Crystal record: VAl5 (R-3c)

The starting structure is that of MoAl5 (R-3c), with Mo replaced by V.

Structure relaxed by PBE in the program Quantum ESPRESSO. Also run on that structure: r2SCAN (VASP). Relaxed separately: the machine-learned potential PET-MAD-S 1.6.

Computing times, on virtual CPUs of a shared server
Method | k-points | One run
PBE (Quantum ESPRESSO) | 8×8×8 | 2.8 min on 8 CPUs
r2SCAN (VASP) | 8×8×8 | not given
PET-MAD-S 1.6 | n/a | under 1 s on 1 CPU
One run is the wall time to compute the 12-atom cell from scratch, at fixed geometry with those k-points, plus any analysis of its bands, orbitals and charges, which differs between methods.

The density of states is a broadened average over interpolated bands, and can be 20% or more from the value at the Fermi level itself. The k-mesh alone can make changes of about 3% in the density of states, so its trend here is hardly resolved.

The crystal is trigonal, R-3c (No. 167, hexagonal axes), with a = 4.944 Å, c = 26.094 Å. Its sites are Al 12c (0, 0, 0.1699), 18e (0, 0.6500, 1/4); V 6b (0, 0, 0).

Property | Method and value
Formation energy (eV/atom) | PBE gives −0.175, PET-MAD-S 1.6 gives −0.163
Volume per atom (Å³) | PBE gives 15.35, PET-MAD-S 1.6 gives 14.95
Bulk modulus (GPa) | PET-MAD-S 1.6 gives 106
Density of states within 0.4 eV of E_F (states/eV per atom) | PBE gives 0.39, r2SCAN gives 0.35

It has no band gap in PBE, and the states at the Fermi level are mainly V d.

At 0 K, PET-MAD-S 1.6 finds no imaginary vibration in a supercell of 48 atoms.